Relaxed structures: SiC

One point defect at a time was put into strained SiC: Si-on-C antisite (site 1 of 2); Cu interstitial. The perfect cell has 32 atoms. Its lattice was held, and the atoms relaxed.

SiC (P63mc), under +3.6% of biaxial strain in the (0001) plane, relaxed in PBE (GPAW):
{"group": "P6_3mc", "cell": {"a": 3.204, "c": 10.089}, "sites": [["C", "2a", 0, 0, 0.4997], ["C", "2b", "1/3", "2/3", 0.7489], ["Si", "2a", 0, 0, 0.1887], ["Si", "2b", "1/3", "2/3", 0.9386]]}

A neutral Si-on-C antisite (site 1 of 2) in SiC (P63mc), under +3.6% of biaxial strain in the (0001) plane, 32-atom cell, relaxed in PBE (GPAW):
{"group": "P3m1", "cell": {"a": 6.408, "c": 10.089}, "sites": [["C", "1b", "1/3", "2/3", 0.2478], ["C", "1c", "2/3", "1/3", 0.5005], ["C", "1c", "2/3", "1/3", 0.998], ["C", "3d", 0.0011, 0.5006, 0.7491], ["C", "3d", 0.1698, 0.3395, 0.0063], ["C", "3d", 0.1701, 0.3401, 0.4929], ["C", "3d", 0.3343, 0.1672, 0.2491], ["Si", "1a", 0, 0, 0.7496], ["Si", "1a", 0, 0, 0.9651], ["Si", "1b", "1/3", "2/3", 0.4307], ["Si", "1c", "2/3", "1/3", 0.1879], ["Si", "1c", "2/3", "1/3", 0.6891], ["Si", "3d", 0.002, 0.501, 0.9396], ["Si", "3d", 0.1685, 0.3369, 0.1919], ["Si", "3d", 0.183, 0.3661, 0.6798], ["Si", "3d", 0.3346, 0.1673, 0.4379]]}

A neutral Cu interstitial in SiC (P63mc), under +3.6% of biaxial strain in the (0001) plane, 32-atom cell, relaxed in PBE (GPAW):
{"group": "P3m1", "cell": {"a": 6.408, "c": 10.089}, "sites": [["C", "1a", 0, 0, 0.7502], ["C", "1b", "1/3", "2/3", 0.2517], ["C", "1c", "2/3", "1/3", 0.5072], ["C", "1c", "2/3", "1/3", 0.9985], ["C", "3d", 0, 0.5, 0.7504], ["C", "3d", 0.1672, 0.3345, 0.998], ["C", "3d", 0.1679, 0.3358, 0.5025], ["C", "3d", 0.347, 0.1735, 0.2496], ["Cu", "1a", 0, 0, 0.3049], ["Si", "1a", 0, 0, 0.9391], ["Si", "1b", "1/3", "2/3", 0.4436], ["Si", "1c", "2/3", "1/3", 0.1858], ["Si", "1c", "2/3", "1/3", 0.6948], ["Si", "3d", 0.1671, 0.3343, 0.6912], ["Si", "3d", 0.1748, 0.3497, 0.183], ["Si", "3d", 0.3423, 0.1712, 0.446], ["Si", "3d", 0.5006, 0.0013, 0.938]]}
